Relaxed structures: MgInCl3

In MgInCl3, a fraction x of the Cl atoms was replaced by Br. Every composition used one cell of 10 atoms with 6 of these sites, and the atoms and the lattice relaxed.

MgInCl3 (Pm-3m), relaxed in rev-vdW-DF2 (Quantum ESPRESSO):
{"group": "Pm-3m", "cell": {"a": 4.968}, "sites": [["Cl", "3d", 0, 0, 0.5], ["In", "1b", 0.5, 0.5, 0.5], ["Mg", "1a", 0, 0, 0]]}

MgInCl3 (Pm-3m), relaxed in GAM (VASP):
{"group": "Pm-3m", "cell": {"a": 5.065}, "sites": [["Cl", "3d", 0, 0, 0.5], ["In", "1b", 0.5, 0.5, 0.5], ["Mg", "1a", 0, 0, 0]]}

Mg2In2BrCl5 (I4/mmm), unstable to distortion according to a learned potential, relaxed in PBEsol (our DFT code):
{"group": "I4/mmm", "cell": {"a": 6.936, "c": 10.248}, "sites": [["Br", "2a", 0, 0, 0], ["Cl", "2b", 0, 0, 0.5], ["Cl", "8f", 0.25, 0.25, 0.25], ["In", "4c", 0, 0.5, 0], ["Mg", "4e", 0, 0, 0.258]]}

Mg2In2BrCl5 (I4/mmm), unstable to distortion according to a learned potential, relaxed in GAM (VASP):
{"group": "I4/mmm", "cell": {"a": 7.109, "c": 10.672}, "sites": [["Br", "2a", 0, 0, 0], ["Cl", "2b", 0, 0, 0.5], ["Cl", "8f", 0.25, 0.25, 0.25], ["In", "4c", 0, 0.5, 0], ["Mg", "4e", 0, 0, 0.2591]]}

MgInBr2Cl (P4/mmm), relaxed in r2SCAN (our DFT code):
{"group": "P4/mmm", "cell": {"a": 5.344, "c": 4.875}, "sites": [["Br", "2f", 0, 0.5, 0], ["Cl", "1b", 0, 0, 0.5], ["In", "1d", 0.5, 0.5, 0.5], ["Mg", "1a", 0, 0, 0]]}

MgInBr2Cl (P4/mmm), relaxed in PBEsol (our DFT code):
{"group": "P4/mmm", "cell": {"a": 5.28, "c": 4.832}, "sites": [["Br", "2f", 0, 0.5, 0], ["Cl", "1b", 0, 0, 0.5], ["In", "1d", 0.5, 0.5, 0.5], ["Mg", "1a", 0, 0, 0]]}

MgInBr2Cl (P4/mmm), relaxed in rev-vdW-DF2 (Quantum ESPRESSO):
{"group": "P4/mmm", "cell": {"a": 5.336, "c": 4.871}, "sites": [["Br", "2f", 0, 0.5, 0], ["Cl", "1b", 0, 0, 0.5], ["In", "1d", 0.5, 0.5, 0.5], ["Mg", "1a", 0, 0, 0]]}

MgInBr2Cl (P4/mmm), relaxed in GAM (VASP):
{"group": "P4/mmm", "cell": {"a": 5.527, "c": 4.905}, "sites": [["Br", "2f", 0, 0.5, 0], ["Cl", "1b", 0, 0, 0.5], ["In", "1d", 0.5, 0.5, 0.5], ["Mg", "1a", 0, 0, 0]]}

Mg2In2Br5Cl (I4/mmm), unstable to distortion according to a learned potential, relaxed in PBEsol (our DFT code):
{"group": "I4/mmm", "cell": {"a": 7.425, "c": 10.055}, "sites": [["Br", "2a", 0, 0, 0], ["Br", "8f", 0.25, 0.25, 0.25], ["Cl", "2b", 0, 0, 0.5], ["In", "4c", 0, 0.5, 0], ["Mg", "4e", 0, 0, 0.2581]]}

Mg2In2Br5Cl (I4/mmm), unstable to distortion according to a learned potential, relaxed in GAM (VASP):
{"group": "I4/mmm", "cell": {"a": 7.742, "c": 10.313}, "sites": [["Br", "2a", 0, 0, 0], ["Br", "8f", 0.25, 0.25, 0.25], ["Cl", "2b", 0, 0, 0.5], ["In", "4c", 0, 0.5, 0], ["Mg", "4e", 0, 0, 0.2593]]}

MgInBr3 (Pm-3m), relaxed in r2SCAN (our DFT code):
{"group": "Pm-3m", "cell": {"a": 5.284}, "sites": [["Br", "3d", 0, 0, 0.5], ["In", "1b", 0.5, 0.5, 0.5], ["Mg", "1a", 0, 0, 0]]}

MgInBr3 (Pm-3m), relaxed in PBEsol (our DFT code):
{"group": "Pm-3m", "cell": {"a": 5.223}, "sites": [["Br", "3d", 0, 0, 0.5], ["In", "1b", 0.5, 0.5, 0.5], ["Mg", "1a", 0, 0, 0]]}

MgInBr3 (Pm-3m), relaxed in rev-vdW-DF2 (Quantum ESPRESSO):
{"group": "Pm-3m", "cell": {"a": 5.277}, "sites": [["Br", "3d", 0, 0, 0.5], ["In", "1b", 0.5, 0.5, 0.5], ["Mg", "1a", 0, 0, 0]]}

MgInBr3 (Pm-3m), relaxed in GAM (VASP):
{"group": "Pm-3m", "cell": {"a": 5.423}, "sites": [["Br", "3d", 0, 0, 0.5], ["In", "1b", 0.5, 0.5, 0.5], ["Mg", "1a", 0, 0, 0]]}
